Cd2MnZnO4 (Cm)

This crystal was built from Cd2MnZnS4 (Cm; itself made from CdMnTe2 by substitution) by replacing S by O.

We optimised the atoms and lattice with plane-wave PBE in VASP, keeping the symmetry.

Computing times, on virtual CPUs of a shared server
Method | k-points | One run
PBE (VASP) | 11×11×6 | 3.4 min on 16 CPUs
One run is the wall time to compute the 8-atom cell from scratch, at fixed geometry with those k-points, plus any analysis of its bands, orbitals and charges, which differs between methods.

The density of states is a broadened average over interpolated bands, and can be 20% or more from the value at the Fermi level itself. PBE often misses the gap of magnetic compounds like this one. The formation energy's elemental references include antiferromagnetic fcc Mn. The spins were started parallel, and another order may lie lower.

{"space_group": "Cm (No. 8)", "abc_angstrom": [11.647, 3.443, 5.998], "angles": [90, 99.54, 90], "sites": [["O", "2a", 0.8004, 0, 0.9365], ["O", "2a", 0.0796, 0, 0.6914], ["O", "2a", 0.2999, 0, 0.431], ["O", "2a", 0.5765, 0, 0.1923], ["Mn", "2a", 0.253, 0, 0.7521], ["Zn", "2a", 0.7482, 0, 0.2509], ["Cd", "2a", 0.9973, 0, 0.9978], ["Cd", "2a", 0.4953, 0, 0.498]]}

Method | Formation energy (eV/atom) | Spin moment per atom (μB) | Volume per atom (Å³) | Density of states at E_F (states/eV per atom)
PBE | −1.167 | 0.61 | 14.83 | 0.12

It has no band gap in PBE, and the states at the Fermi level are mainly Mn d and O p.